Relaxed structures: BiSbSTe2

Films of BiSbSTe2 with (010) faces were cut to different thicknesses. Each has the bulk's composition, and bare surfaces. Indices refer to the conventional cell of the ordered crystal (Cm). The in-plane lattice was held at the bulk's, and all atoms relaxed.

BiSbSTe2 (Cm), relaxed in PBEsol (VASP):
{"group": "Cm", "cell": {"a": 19.658, "b": 4.187, "c": 7.267, "beta": 97.31}, "sites": [["Bi", "2a", 0.0976, 0, 0.7129], ["Bi", "2a", 0.4063, 0, 0.823], ["S", "2a", 0.3294, 0, 0.1141], ["S", "2a", 0.4982, 0.5, 0.0018], ["Sb", "2a", 0.0902, 0.5, 0.1833], ["Sb", "2a", 0.3979, 0.5, 0.2815], ["Te", "2a", 0.178, 0, 0.38], ["Te", "2a", 0.1916, 0.5, 0.9116], ["Te", "2a", 0.316, 0.5, 0.6005], ["Te", "2a", 0.4949, 0, 0.4913]]}

The (010) surface of BiSbSTe2 (Cm), 4.2 Å film, relaxed in PBEsol (VASP):
20
Lattice="7.2692 0.001 0 -2.5037 19.4947 0 0 0 15.0971" pbc="T T F"
Te -1.042 16.024 5.384
Sb 4.011 17.873 5.413
Te 3.583 0.105 5.565
Bi 0.679 1.856 5.716
S 5.773 3.319 6.036
Te 2.807 16.033 7.098
S 4.721 19.393 7.234
Bi 0.275 17.491 7.394
Sb 4.531 1.91 7.534
Te 0.872 13.221 7.499
Te 2.124 3.474 7.598
Sb 3.279 11.657 7.563
Bi 1.527 7.744 7.703
S 5.973 9.646 7.863
Te 4.058 6.286 7.999
S 4.521 13.067 9.061
Bi -0.573 11.603 9.381
Te 2.331 9.852 9.532
Te 0.21 6.277 9.713
Sb 5.263 8.126 9.684

The (010) surface of BiSbSTe2 (Cm), 6.3 Å film, relaxed in PBEsol (VASP):
30
Lattice="7.2692 0.001 0 -2.5037 19.4947 0 0 0 17.1943" pbc="T T F"
Te -1.917 18.016 5.985
Te 3.965 6.297 6.36
Bi 1.442 7.602 6.394
Te 1.314 13.006 6.402
Te 1.32 19.458 6.402
Bi 1.096 2.037 6.57
Sb 3.855 11.246 6.579
S 6.168 3.36 6.669
S 5.99 9.614 6.777
Sb 2.905 17.259 7.102
S 0.43 0.579 8.597
Sb 5.103 2.098 8.597
Te 2.638 3.743 8.597
Te 0.169 6.069 8.597
Sb 5.098 7.856 8.597
Te 2.432 9.498 8.597
Bi -0.173 11.265 8.597
S 4.556 12.557 8.597
Te 1.634 14.731 8.597
Bi -0.295 17.997 8.597
Sb 2.905 17.259 10.092
S 5.99 9.614 10.417
S 6.168 3.36 10.525
Bi 1.096 2.037 10.625
Sb 3.855 11.246 10.615
Te 3.965 6.297 10.834
Bi 1.442 7.602 10.801
Te 1.314 13.006 10.792
Te 1.32 19.458 10.793
Te -1.917 18.016 11.209

The (010) surface of BiSbSTe2 (Cm), 8.4 Å film, relaxed in PBEsol (VASP):
40
Lattice="7.2692 0.001 0 -2.5037 19.4947 0 0 0 19.2914" pbc="T T F"
Te 3.823 6.539 6.304
Te 3.665 0.054 6.421
Te 1.006 13.221 6.449
Te -1.172 15.862 6.368
Bi 1.265 7.979 6.461
Bi 0.902 1.736 6.663
Sb 3.462 11.75 6.683
Sb 3.887 17.658 6.726
S 6.004 3.28 6.803
S 5.97 9.803 6.767
Sb 4.736 1.915 8.346
Te 2.362 3.611 8.334
Sb 5.014 8.036 8.341
Te 0.027 6.191 8.386
Bi -0.385 11.643 8.443
S 4.557 13.052 8.418
Bi 0.105 17.483 8.383
S -2.494 19.42 8.375
Te 2.303 9.812 8.498
Te 2.617 15.911 8.514
Te 3.555 0.065 10.793
Bi 0.867 1.896 10.848
Te 3.869 6.163 10.777
S 5.809 3.305 10.873
Bi 1.356 7.736 10.909
S -1.242 9.672 10.917
Sb 3.484 11.663 10.945
Te -1.224 15.938 10.906
Te 1.11 13.358 10.958
Sb 3.762 17.783 10.95
S 7.222 0.056 12.524
S 4.753 13.027 12.488
Sb 4.713 2.003 12.609
Sb 5.138 7.911 12.565
Bi -0.35 11.483 12.628
Te 2.258 3.474 12.842
Bi 0.013 17.726 12.83
Te 0.08 6.115 12.923
Te 2.413 9.802 12.871
Te 2.571 16.286 12.988
